NaTlSe2 (R3m)

NaTlSe2 was built from NaInSe2 (R3m) by replacing In by Tl.

r2SCAN: meta-GGA DFT (VASP), gave the structure
HSE06: hybrid DFT (VASP), at the r2SCAN geometry
PBEsol: plane-wave DFT (VASP), relaxed for itself
PET-OMat-S: machine-learned potential, relaxed for itself

Computing times, on virtual CPUs of a shared Intel Xeon server
Method | k-points | One run
r2SCAN (VASP) | 8×8×8 | not given
PBEsol (VASP) | 8×8×8 | not given
r2SCAN+D3(BJ) (GPAW) | 8×8×8 | 12 min on 2 CPUs
r2SCAN-L (VASP) | 8×8×8 | not given
r2SCAN0 (VASP) | 5×5×5 | not given
HSE06 (VASP) | 5×5×5 | not given
PET-OMat-S | n/a | under 1 s on 1 CPU
One run is the wall time to compute the 4-atom cell from scratch, at fixed geometry with those k-points, plus any analysis of its bands, orbitals and charges, which differs between methods.

Spin-orbit coupling is left out of the properties listed below, though the crystal holds Tl.

The crystal is trigonal (R3m). Its primitive cell in extended XYZ format, in Å:
4
Lattice="-4.0634 0 0 2.0317 -3.519 0 2.0317 1.173 7.2258" pbc="T T T"
Na 0 -2.346 7.226
Se -2.032 -1.173 1.964
Se 0 0 5.224
Tl 0 -2.346 3.59

Na has 6 Se at 3.06 to 3.08 Å; Tl has 6 Se at 2.85 to 2.86 Å.

At 0 K, PBEsol finds no imaginary vibration at the zone centre, though PET-OMat-S finds it unstable against strain.

Property | Method and value
Band gap (eV) | r2SCAN gives 0.41, HSE06 gives 0.70, PBEsol gives 0.00
Formation energy (eV/atom) | r2SCAN gives −0.630, PBEsol gives −0.486, PET-OMat-S gives −0.492
Volume per atom (Å³) | r2SCAN gives 25.83, PBEsol gives 25.36, PET-OMat-S gives 26.86
Bulk modulus (GPa) | PBEsol gives 37
Harmonic-mean electron mass (m_e) | r2SCAN gives 0.099
Shear modulus (GPa) | PBEsol gives 14
Debye temperature from elasticity (K) | PBEsol gives 168

In r2SCAN the valence edge is mainly Se p; the conduction edge is mainly Tl s, Se p and Se s. r2SCAN0 typically makes a semiconductor's gap 0.7 eV too wide. The hybrid r2SCAN0 in the program VASP disagrees on the band gap, giving 1.54 eV.